Computed properties of YTaN2 (Pnma)

The starting structure is a calculated one from the Alexandria database (agm005671582).

We optimised the atoms and lattice with plane-wave r2SCAN in our DFT code, keeping the symmetry. We then ran the hybrid HSE06 (our DFT code) and the hybrid HSE12s+SOC (our DFT code) on the result. For comparison we relaxed it with PBEsol (our DFT code).

Computing times, on virtual CPUs of a shared AMD EPYC server
Method | k-points | One run
r2SCAN (our DFT code) | 6×10×3 | 80 s on 1 CPU
r2SCAN (VASP) | 6×10×3 | not given
PBEsol (our DFT code) | 6×10×3 | 46 s on 1 CPU
MVS (VASP) | 6×10×3 | not given
r2SCAN+SOC (our DFT code) | 6×10×3 | 1.8 min on 2 CPUs
HSE06 (our DFT code) | 6×10×3 | 48 s on 8 CPUs
HSE12s+SOC (our DFT code) | 6×10×3 | 6.3 min on 16 CPUs
One run is the wall time to compute the 16-atom cell from scratch, at fixed geometry with those k-points, plus any analysis of its bands, orbitals and charges, which differs between methods.

HSE06 tends to make a metal's bands too wide and its moments too large, so a GGA is often nearer to measurement. HSE12s+SOC tends to make a metal's bands too wide and its moments too large, so a GGA is often nearer to measurement. HSE12s is a refit of the screened hybrid HSE06, with more exact exchange of half the range. The density of states is a broadened average over interpolated bands, and can be 20% or more from the value at the Fermi level itself.

{"space_group": "Pnma (No. 62)", "abc_angstrom": [5.651, 3.227, 11.001], "angles": [90, 90, 90], "sites": [["N", "4c", 0.1626, 0.25, 0.242], ["N", "4c", 0.2412, 0.25, 0.503], ["Y", "4c", 0.0891, 0.25, 0.8639], ["Ta", "4c", 0.4196, 0.25, 0.1145]]}

At 0 K, PBEsol finds no imaginary vibration at the zone centre.

Formation energy (eV/atom): r2SCAN gives −1.641, PBEsol gives −1.609
Volume per atom (Å³): r2SCAN gives 12.54, PBEsol gives 12.26
Bulk modulus (GPa): PBEsol gives 237
Density of states within 0.4 eV of E_F (states/eV per atom): r2SCAN gives 0.19, HSE06 gives 0.12, PBEsol gives 0.25, HSE12s+SOC gives 0.14
Shear modulus (GPa): PBEsol gives 147
Debye temperature from elasticity (K): PBEsol gives 547
Highest phonon at Γ (cm⁻¹): PBEsol gives 716

It has no band gap in r2SCAN, and the states at the Fermi level are mainly Ta d and N p. It has none in HSE06 or HSE12s+SOC either.